Relaxed structures: InGaSe2

In a sheet of InGaSe2, a fraction x of the Ga atoms was replaced by Al. Every composition used one cell of 8 atoms with 2 of these sites, and the atoms and the in-plane lattice relaxed.

A sheet of InGaSe2, relaxed in PBE (VASP):
8
Lattice="3.9492 0 0 0 6.8691 0 0 0 18.2872" pbc="T T F"
Se 1.975 1.023 6.484
Se 0 4.735 6.727
In 0 2.266 7.757
Ga 1.975 5.81 7.883
Ga 1.975 5.81 10.404
In 0 2.266 10.53
Se 0 4.735 11.559
Se 1.975 1.023 11.802

A sheet of In2AlGaSe4, relaxed in PBE (VASP):
8
Lattice="3.9378 0 0 0 6.8506 0 0 0 18.2812" pbc="T T F"
Se 1.969 1.034 6.473
Se 0 4.699 6.727
In 0 2.226 7.828
Al 1.969 5.801 7.775
Ga 1.969 5.798 10.337
In 0 2.281 10.606
Se 0 4.752 11.56
Se 1.969 1 11.817

A sheet of InAlSe2, relaxed in PBE (VASP):
8
Lattice="3.9258 0 0 0 6.8252 0 0 0 18.231" pbc="T T F"
Se 1.963 1.016 6.428
Se 0 4.706 6.677
In 0 2.245 7.726
Al 1.963 5.778 7.8
Al 1.963 5.778 10.431
In 0 2.245 10.505
Se 0 4.706 11.554
Se 1.963 1.016 11.803
